Trigonal BiVAs2 from first principles

This crystal was derived from BiSbAs2 (R3m) by replacing Sb by V.

Structure relaxed by rev-vdW-DF2 in the program VASP. Also run on that structure: the hybrid HSE06 (VASP).

Computing times, on virtual CPUs of a shared Intel Xeon server
Method | k-points | One run
rev-vdW-DF2 (VASP) | 11×11×11 | 2 min on 4 CPUs
mBEEF (VASP) | 11×11×11 | 4.2 min on 2 CPUs
HSE06 (VASP) | 10×10×10 | 52 min on 16 CPUs
RPA@r2SCAN (VASP) | n/a | 51 min on 16 CPUs
One run is the wall time to compute the 4-atom cell from scratch, at fixed geometry with those k-points, plus any analysis of its bands, orbitals and charges, which differs between methods. HSE06 (VASP) takes its exact exchange from every second k-point along each axis. The RPA's time for a cell covers about twenty starts of its program, on the primitive cell and several k-meshes, which count as one run.

The cell's proportions changed by 36% as it relaxed. A machine-learned potential finds that this structure, once disturbed, distorts and gains at least 100 meV per atom. The Fermi velocity is from interpolated bands, which at times puts it 10 to 20% too low. HSE06 tends to make a metal's bands too wide and its moments too large, so a GGA is often nearer to measurement. The density of states is a broadened average over interpolated bands, and can be 20% or more from the value at the Fermi level itself.

{"space_group": "R3m (No. 160, hexagonal axes)", "abc_angstrom": [3.3, 3.3, 26.496], "angles": [90, 90, 120], "sites": [["As", "3a", 0, 0, 0.5786], ["As", "3a", 0, 0, 0.7891], ["V", "3a", 0, 0, 0.1837], ["Bi", "3a", 0, 0, 0.0144]]}

Property | rev-vdW-DF2 | HSE06
Formation energy (eV/atom) | −0.012 | n/a
Volume per atom (Å³) | 20.83 | n/a
Density of states at E_F (states/eV per atom) | 0.99 | 0.60
Mean Fermi velocity (10⁵ m/s) | 3.4 | 4.8

It has no band gap in rev-vdW-DF2, and the states at the Fermi level are mainly V d and Bi p. It has none in HSE06 either. r2SCAN+rVV10 in the program VASP has no result, as it relaxes the crystal to another structure.

The RPA's numerical error is about 5 meV per atom in a crystal with a clear gap and 15 in one without, or at times three times that, so it doesn't resolve smaller differences. In RPA@r2SCAN (VASP), at the rev-vdW-DF2 geometry and so with some strain energy, this crystal's formation energy from the elements is −0.005 eV/atom.